Relaxed structures: Hg3Cd2Te5

In Hg3Cd2Te5, every Te atom was replaced by S or Se. Each began in the structure of Hg3Cd2Te5, and the atoms and the lattice relaxed within its symmetry.

Hg3Cd2Te5 (R-3m), unstable to distortion according to a learned potential, relaxed in r2SCAN (VASP):
{"group": "R-3m", "cell": {"a": 4.3, "c": 53.125}, "sites": [["Cd", "6c", 0, 0, 0.1001], ["Hg", "3b", 0, 0, 0.5], ["Hg", "6c", 0, 0, 0.3003], ["Te", "3a", 0, 0, 0], ["Te", "6c", 0, 0, 0.2006], ["Te", "6c", 0, 0, 0.4007]]}

Hg3Cd2S5 (R-3m), unstable to distortion according to a learned potential, relaxed in PBEsol (VASP):
{"group": "R-3m", "cell": {"a": 3.85, "c": 47.211}, "sites": [["Cd", "6c", 0, 0, 0.1001], ["Hg", "3b", 0, 0, 0.5], ["Hg", "6c", 0, 0, 0.2998], ["S", "3a", 0, 0, 0], ["S", "6c", 0, 0, 0.2006], ["S", "6c", 0, 0, 0.401]]}

Hg3Cd2Se5 (R-3m), unstable to distortion according to a learned potential, relaxed in r2SCAN (VASP):
{"group": "R-3m", "cell": {"a": 4.051, "c": 49.724}, "sites": [["Cd", "6c", 0, 0, 0.1001], ["Hg", "3b", 0, 0, 0.5], ["Hg", "6c", 0, 0, 0.2999], ["Se", "3a", 0, 0, 0], ["Se", "6c", 0, 0, 0.2006], ["Se", "6c", 0, 0, 0.401]]}

Hg3Cd2Se5 (R-3m), unstable to distortion according to a learned potential, relaxed in PBEsol (VASP):
{"group": "R-3m", "cell": {"a": 4.006, "c": 49.099}, "sites": [["Cd", "6c", 0, 0, 0.1001], ["Hg", "3b", 0, 0, 0.5], ["Hg", "6c", 0, 0, 0.3], ["Se", "3a", 0, 0, 0], ["Se", "6c", 0, 0, 0.2006], ["Se", "6c", 0, 0, 0.4009]]}
